Relaxed structures: Hf3Ta2C5

One point defect at a time was put into Hf3Ta2C5: C vacancy (site 2 of 3); Hf vacancy (site 1 of 2); Hf-on-Ta antisite. The perfect cell has 30 atoms. Its lattice was held, and the atoms relaxed.

Hf3Ta2C5 (C2/m), relaxed in r2SCAN:
{"group": "C2/m", "cell": {"a": 5.583, "b": 3.224, "c": 13.324, "beta": 98.03}, "sites": [["C", "2d", 0, 0.5, 0.5], ["C", "4i", 0.0981, 0, 0.2943], ["C", "4i", 0.201, 0.5, 0.1031], ["Hf", "2a", 0, 0, 0], ["Hf", "4i", 0.2006, 0, 0.6015], ["Ta", "4i", 0.1004, 0.5, 0.8009]]}

Hf3Ta2C5 (C2/m), relaxed in PBEsol:
{"group": "C2/m", "cell": {"a": 5.549, "b": 3.204, "c": 13.241, "beta": 98.03}, "sites": [["C", "2d", 0, 0.5, 0.5], ["C", "4i", 0.0981, 0, 0.2945], ["C", "4i", 0.201, 0.5, 0.1031], ["Hf", "2a", 0, 0, 0], ["Hf", "4i", 0.2007, 0, 0.6017], ["Ta", "4i", 0.1005, 0.5, 0.8011]]}

Hf3Ta2C5 (C2/m), relaxed in r2SCAN+D3(BJ)-ATM:
{"group": "C2/m", "cell": {"a": 5.572, "b": 3.217, "c": 13.297, "beta": 98.03}, "sites": [["C", "2d", 0, 0.5, 0.5], ["C", "4i", 0.0981, 0, 0.2943], ["C", "4i", 0.201, 0.5, 0.1031], ["Hf", "2a", 0, 0, 0], ["Hf", "4i", 0.2006, 0, 0.6015], ["Ta", "4i", 0.1004, 0.5, 0.801]]}

A neutral C vacancy (site 2 of 3) in Hf3Ta2C5 (C2/m), 30-atom cell, relaxed in r2SCAN:
29
Lattice="0 5.5835 0 4.8354 -2.7917 0 -1.6118 -0.9306 -13.1931" pbc="T T T"
Hf 1.609 -0.932 -13.123
C -0.001 0.001 -11.816
C 3.223 -0.001 -11.816
C 1.612 2.79 -11.816
Ta 3.351 -1.938 -10.604
Ta 1.609 1.08 -10.604
Ta -0.133 3.646 -10.603
C -0.001 1.861 -9.296
C 3.223 1.861 -9.296
Hf -0.072 0.042 -7.904
Hf 3.297 0.042 -7.903
Hf 1.613 2.709 -7.904
C 3.228 -1.864 -6.615
C 1.612 0.935 -6.615
C -0.002 3.721 -6.615
Hf 1.612 -0.93 -5.294
Hf 0.002 1.861 -5.237
Hf 3.225 1.863 -5.237
C 0.001 0.002 -3.881
C 3.224 0 -3.874
C 1.614 2.792 -3.881
Ta 3.221 -1.851 -2.635
Ta 1.619 0.923 -2.635
Ta 0.003 3.724 -2.633
C 1.611 -0.931 -1.367
C 0.001 1.861 -1.363
C 3.223 1.862 -1.363
Hf -0.002 -0.001 -0.03
Hf 1.61 2.79 -0.03

A neutral C vacancy (site 2 of 3) in Hf3Ta2C5 (C2/m), 30-atom cell, relaxed in PBEsol:
29
Lattice="0 5.5492 0 4.8058 -2.7746 0 -1.6019 -0.9249 -13.1109" pbc="T T T"
Hf 1.6 -0.926 -13.05
C -0.001 0.001 -11.743
C 3.203 -0.001 -11.742
C 1.602 2.773 -11.743
Ta 3.323 -1.921 -10.537
Ta 1.6 1.064 -10.537
Ta -0.124 3.628 -10.537
C -0.001 1.85 -9.237
C 3.203 1.849 -9.237
Hf -0.067 0.04 -7.856
Hf 3.272 0.04 -7.854
Hf 1.603 2.696 -7.856
C 3.209 -1.853 -6.575
C 1.602 0.931 -6.575
C -0.003 3.698 -6.574
Hf 1.602 -0.925 -5.256
Hf 0.002 1.85 -5.204
Hf 3.205 1.852 -5.204
C 0.001 0.001 -3.859
C 3.205 0 -3.852
C 1.604 2.775 -3.859
Ta 3.202 -1.842 -2.617
Ta 1.607 0.919 -2.617
Ta 0.003 3.701 -2.616
C 1.602 -0.925 -1.358
C 0 1.85 -1.354
C 3.204 1.85 -1.354
Hf -0.002 -0.001 -0.027
Hf 1.6 2.773 -0.027

A neutral C vacancy (site 2 of 3) in Hf3Ta2C5 (C2/m), 30-atom cell, relaxed in r2SCAN+D3(BJ)-ATM:
29
Lattice="0 5.5721 0 4.8256 -2.7861 0 -1.6085 -0.9287 -13.1662" pbc="T T T"
Hf 1.606 -0.93 -13.098
C -0.002 0.001 -11.792
C 3.217 0 -11.791
C 1.609 2.784 -11.792
Ta 3.342 -1.932 -10.581
Ta 1.606 1.074 -10.581
Ta -0.129 3.64 -10.581
C -0.001 1.857 -9.277
C 3.216 1.857 -9.277
Hf -0.069 0.041 -7.889
Hf 3.288 0.041 -7.889
Hf 1.609 2.705 -7.889
C 3.221 -1.86 -6.602
C 1.608 0.934 -6.602
C -0.002 3.714 -6.602
Hf 1.609 -0.929 -5.283
Hf 0.002 1.857 -5.227
Hf 3.218 1.859 -5.227
C 0.001 0.002 -3.873
C 3.218 0 -3.867
C 1.61 2.786 -3.873
Ta 3.214 -1.848 -2.629
Ta 1.615 0.921 -2.629
Ta 0.003 3.716 -2.628
C 1.608 -0.929 -1.364
C 0 1.857 -1.36
C 3.217 1.858 -1.36
Hf -0.002 -0.001 -0.028
Hf 1.607 2.784 -0.028

A neutral Hf vacancy (site 1 of 2) in Hf3Ta2C5 (C2/m), 30-atom cell, relaxed in r2SCAN:
{"group": "C2/m", "cell": {"a": 5.583, "b": 9.671, "c": 13.324, "beta": 98.03}, "sites": [["C", "2d", 0, 0.5, 0.5], ["C", "4h", 0, 0.1664, 0.5], ["C", "4i", 0.098, 0, 0.2941], ["C", "4i", 0.1918, 0.5, 0.1072], ["C", "8j", 0.0984, 0.3332, 0.2951], ["C", "8j", 0.208, 0.1721, 0.1072], ["Hf", "4g", 0, 0.3332, 0], ["Hf", "4i", 0.2023, 0, 0.6021], ["Hf", "8j", 0.1999, 0.3324, 0.6025], ["Ta", "4i", 0.1087, 0.5, 0.8048], ["Ta", "8j", 0.0984, 0.1633, 0.8046]]}

A neutral Hf vacancy (site 1 of 2) in Hf3Ta2C5 (C2/m), 30-atom cell, relaxed in PBEsol:
{"group": "C2/m", "cell": {"a": 5.549, "b": 9.612, "c": 13.241, "beta": 98.03}, "sites": [["C", "2d", 0, 0.5, 0.5], ["C", "4h", 0, 0.1664, 0.5], ["C", "4i", 0.0981, 0, 0.2942], ["C", "4i", 0.1938, 0.5, 0.1064], ["C", "8j", 0.0983, 0.3332, 0.2948], ["C", "8j", 0.2066, 0.1711, 0.1064], ["Hf", "4g", 0, 0.3331, 0], ["Hf", "4i", 0.2022, 0, 0.6023], ["Hf", "8j", 0.2, 0.3325, 0.6026], ["Ta", "4i", 0.108, 0.5, 0.8045], ["Ta", "8j", 0.0983, 0.1635, 0.8044]]}

A neutral Hf vacancy (site 1 of 2) in Hf3Ta2C5 (C2/m), 30-atom cell, relaxed in r2SCAN+D3(BJ)-ATM:
{"group": "C2/m", "cell": {"a": 5.572, "b": 9.651, "c": 13.297, "beta": 98.03}, "sites": [["C", "2d", 0, 0.5, 0.5], ["C", "4h", 0, 0.1664, 0.5], ["C", "4i", 0.098, 0, 0.2941], ["C", "4i", 0.1921, 0.5, 0.107], ["C", "8j", 0.0983, 0.3332, 0.2951], ["C", "8j", 0.2077, 0.1719, 0.107], ["Hf", "4g", 0, 0.3332, 0], ["Hf", "4i", 0.2023, 0, 0.6021], ["Hf", "8j", 0.2, 0.3324, 0.6025], ["Ta", "4i", 0.1086, 0.5, 0.8048], ["Ta", "8j", 0.0984, 0.1633, 0.8047]]}

A neutral Hf-on-Ta antisite in Hf3Ta2C5 (C2/m), 30-atom cell, relaxed in r2SCAN:
30
Lattice="0 5.5835 0 4.8354 -2.7917 0 -1.6118 -0.9306 -13.1931" pbc="T T T"
C -0.023 -0.013 -11.854
C 3.247 -0.013 -11.855
C 1.612 2.818 -11.855
Ta 3.224 -1.86 -10.564
Hf 1.612 0.931 -10.569
Ta 0.001 3.723 -10.564
C 1.612 -0.959 -9.291
C -0.024 1.876 -9.291
C 3.249 1.876 -9.291
Hf 0.003 0.001 -7.922
Hf 3.221 0.001 -7.922
Hf 1.611 2.788 -7.922
C 3.224 -1.861 -6.588
C 1.612 0.931 -6.584
C 0 3.722 -6.588
Hf 1.611 -0.932 -5.252
Hf -0.002 1.861 -5.252
Hf 3.224 1.862 -5.254
C 0 0 -3.883
C 3.223 0 -3.883
C 1.612 2.791 -3.883
Ta 3.224 -1.862 -2.63
Ta 1.612 0.93 -2.63
Ta -0.001 3.723 -2.63
C 1.612 -0.93 -1.368
C 0.001 1.861 -1.368
C 3.223 1.861 -1.374
Hf 3.224 0.004 -0.014
Hf 1.615 2.79 -0.014
Hf 4.833 2.79 -0.013

A neutral Hf-on-Ta antisite in Hf3Ta2C5 (C2/m), 30-atom cell, relaxed in PBEsol:
30
Lattice="0 5.5492 0 4.8058 -2.7746 0 -1.6019 -0.9249 -13.1109" pbc="T T T"
C -0.022 -0.013 -11.781
C 3.226 -0.013 -11.781
C 1.602 2.8 -11.781
Ta 3.204 -1.849 -10.499
Hf 1.602 0.925 -10.503
Ta 0.001 3.7 -10.499
C 1.602 -0.951 -9.231
C -0.023 1.863 -9.231
C 3.227 1.863 -9.231
Hf 0.003 0.002 -7.874
Hf 3.201 0.002 -7.874
Hf 1.602 2.771 -7.874
C 3.204 -1.85 -6.547
C 1.602 0.925 -6.543
C 0 3.7 -6.547
Hf 1.601 -0.926 -5.218
Hf -0.002 1.85 -5.218
Hf 3.205 1.85 -5.22
C 0 0 -3.86
C 3.203 0.001 -3.861
C 1.602 2.774 -3.861
Ta 3.204 -1.85 -2.614
Ta 1.602 0.925 -2.613
Ta 0 3.7 -2.614
C 1.602 -0.924 -1.359
C 0.001 1.85 -1.359
C 3.204 1.85 -1.365
Hf 3.204 0.004 -0.014
Hf 1.605 2.773 -0.014
Hf 4.802 2.773 -0.013

A neutral Hf-on-Ta antisite in Hf3Ta2C5 (C2/m), 30-atom cell, relaxed in r2SCAN+D3(BJ)-ATM:
30
Lattice="0 5.5721 0 4.8256 -2.7861 0 -1.6085 -0.9287 -13.1662" pbc="T T T"
C -0.023 -0.013 -11.83
C 3.24 -0.013 -11.831
C 1.608 2.812 -11.831
Ta 3.218 -1.857 -10.543
Hf 1.609 0.929 -10.548
Ta 0.001 3.715 -10.543
C 1.609 -0.957 -9.271
C -0.024 1.872 -9.271
C 3.242 1.872 -9.271
Hf 0.003 0.002 -7.906
Hf 3.214 0.001 -7.906
Hf 1.608 2.783 -7.906
C 3.217 -1.858 -6.574
C 1.608 0.929 -6.57
C 0 3.715 -6.574
Hf 1.608 -0.93 -5.242
Hf -0.002 1.857 -5.242
Hf 3.218 1.858 -5.243
C 0 0 -3.876
C 3.216 0 -3.876
C 1.608 2.785 -3.876
Ta 3.217 -1.858 -2.625
Ta 1.608 0.929 -2.624
Ta -0.001 3.715 -2.625
C 1.609 -0.928 -1.365
C 0 1.857 -1.365
C 3.217 1.857 -1.371
Hf 3.217 0.004 -0.013
Hf 1.612 2.784 -0.013
Hf 4.823 2.784 -0.013
